Relaxed structures: BaZrO3

In BaZrO3, one Zr atom in 8 was replaced by Na, Ca or Pb. All runs used one cell of 40 atoms, in which the atoms and the lattice relaxed.

Na substituting for Zr in BaZrO3 (I4/mcm), 1 in 8, spin-polarized, relaxed in r2SCAN:
{"group": "I4/m", "cell": {"a": 8.429, "c": 16.929}, "sites": [["Ba", "16i", 0.2431, 0.7563, 0.123], ["Na", "2a", 0, 0, 0], ["O", "4e", 0, 0, 0.1331], ["O", "4e", 0, 0, 0.3771], ["O", "8g", 0, 0.5, 0.1256], ["O", "8h", 0.0093, 0.2623, 0], ["O", "8h", 0.0099, 0.2497, 0.5], ["O", "16i", 0.0102, 0.7491, 0.2522], ["Zr", "2b", 0, 0, 0.5], ["Zr", "4c", 0, 0.5, 0], ["Zr", "4d", 0, 0.5, 0.25], ["Zr", "4e", 0, 0, 0.2531]]}

Na substituting for Zr in BaZrO3 (I4/mcm), 1 in 8, spin-polarized, relaxed in PBEsol:
{"group": "I4/m", "cell": {"a": 8.364, "c": 16.869}, "sites": [["Ba", "16i", 0.2418, 0.757, 0.1229], ["Na", "2a", 0, 0, 0], ["O", "4e", 0, 0, 0.1338], ["O", "4e", 0, 0, 0.3774], ["O", "8g", 0, 0.5, 0.1257], ["O", "8h", 0.0265, 0.262, 0], ["O", "8h", 0.0269, 0.2494, 0.5], ["O", "16i", 0.0245, 0.7492, 0.2525], ["Zr", "2b", 0, 0, 0.5], ["Zr", "4c", 0, 0.5, 0], ["Zr", "4d", 0, 0.5, 0.25], ["Zr", "4e", 0, 0, 0.2536]]}

Ca substituting for Zr in BaZrO3 (I4/mcm), 1 in 8, spin-polarized, relaxed in r2SCAN:
{"group": "I4/m", "cell": {"a": 8.444, "c": 16.991}, "sites": [["Ba", "16i", 0.2464, 0.7534, 0.1248], ["Ca", "2a", 0, 0, 0], ["O", "4e", 0, 0, 0.1338], ["O", "4e", 0, 0, 0.3773], ["O", "8g", 0, 0.5, 0.1257], ["O", "8h", 0.023, 0.2492, 0.5], ["O", "8h", 0.0258, 0.262, 0], ["O", "16i", 0.012, 0.749, 0.253], ["Zr", "2b", 0, 0, 0.5], ["Zr", "4c", 0, 0.5, 0], ["Zr", "4d", 0, 0.5, 0.25], ["Zr", "4e", 0, 0, 0.2524]]}

Ca substituting for Zr in BaZrO3 (I4/mcm), 1 in 8, spin-polarized, relaxed in PBEsol:
{"group": "I4/m", "cell": {"a": 8.376, "c": 16.909}, "sites": [["Ba", "16i", 0.2465, 0.753, 0.1248], ["Ca", "2a", 0, 0, 0], ["O", "4e", 0, 0, 0.1334], ["O", "4e", 0, 0, 0.3773], ["O", "8g", 0, 0.5, 0.1256], ["O", "8h", 0.0339, 0.2492, 0.5], ["O", "8h", 0.0378, 0.2619, 0], ["O", "16i", 0.023, 0.749, 0.2532], ["Zr", "2b", 0, 0, 0.5], ["Zr", "4c", 0, 0.5, 0], ["Zr", "4d", 0, 0.5, 0.25], ["Zr", "4e", 0, 0, 0.2523]]}

Ca substituting for Zr in BaZrO3 (I4/mcm), 1 in 8, spin-polarized, relaxed in HSE06:
{"group": "I4/m", "cell": {"a": 8.421, "c": 16.945}, "sites": [["Ba", "16i", 0.2461, 0.2463, 0.1251], ["Ca", "2a", 0, 0, 0], ["O", "4e", 0, 0, 0.1344], ["O", "4e", 0, 0, 0.3778], ["O", "8g", 0, 0.5, 0.1256], ["O", "8h", 0.0274, 0.2492, 0.5], ["O", "8h", 0.0307, 0.2629, 0], ["O", "16i", 0.013, 0.7488, 0.2539], ["Zr", "2b", 0, 0, 0.5], ["Zr", "4c", 0, 0.5, 0], ["Zr", "4d", 0, 0.5, 0.25], ["Zr", "4e", 0, 0, 0.2521]]}

Pb substituting for Zr in BaZrO3 (I4/mcm), 1 in 8, relaxed in r2SCAN:
{"group": "I4/m", "cell": {"a": 8.418, "c": 16.873}, "sites": [["Ba", "16i", 0.2494, 0.2499, 0.3745], ["O", "4e", 0, 0, 0.1278], ["O", "4e", 0, 0, 0.3753], ["O", "8g", 0, 0.5, 0.1252], ["O", "8h", 0.0179, 0.2497, 0.5], ["O", "8h", 0.0198, 0.2548, 0], ["O", "16i", 0.0128, 0.7499, 0.2512], ["Pb", "2a", 0, 0, 0], ["Zr", "2b", 0, 0, 0.5], ["Zr", "4c", 0, 0.5, 0], ["Zr", "4d", 0, 0.5, 0.25], ["Zr", "4e", 0, 0, 0.2511]]}

Pb substituting for Zr in BaZrO3 (I4/mcm), 1 in 8, relaxed in PBEsol:
{"group": "I4/m", "cell": {"a": 8.355, "c": 16.816}, "sites": [["Ba", "16i", 0.2488, 0.2497, 0.3742], ["O", "4e", 0, 0, 0.1283], ["O", "4e", 0, 0, 0.3753], ["O", "8g", 0, 0.5, 0.1252], ["O", "8h", 0.0296, 0.2497, 0.5], ["O", "8h", 0.0332, 0.2555, 0], ["O", "16i", 0.0231, 0.7499, 0.2514], ["Pb", "2a", 0, 0, 0], ["Zr", "2b", 0, 0, 0.5], ["Zr", "4c", 0, 0.5, 0], ["Zr", "4d", 0, 0.5, 0.25], ["Zr", "4e", 0, 0, 0.2511]]}

Pb substituting for Zr in BaZrO3 (I4/mcm), 1 in 8, relaxed in HSE06:
{"group": "I4/m", "cell": {"a": 8.392, "c": 16.816}, "sites": [["Ba", "16i", 0.2495, 0.2498, 0.3746], ["O", "4e", 0, 0, 0.1276], ["O", "4e", 0, 0, 0.3752], ["O", "8g", 0, 0.5, 0.1251], ["O", "8h", 0.0169, 0.2497, 0.5], ["O", "8h", 0.0185, 0.2544, 0], ["O", "16i", 0.0119, 0.7499, 0.2511], ["Pb", "2a", 0, 0, 0], ["Zr", "2b", 0, 0, 0.5], ["Zr", "4c", 0, 0.5, 0], ["Zr", "4d", 0, 0.5, 0.25], ["Zr", "4e", 0, 0, 0.251]]}
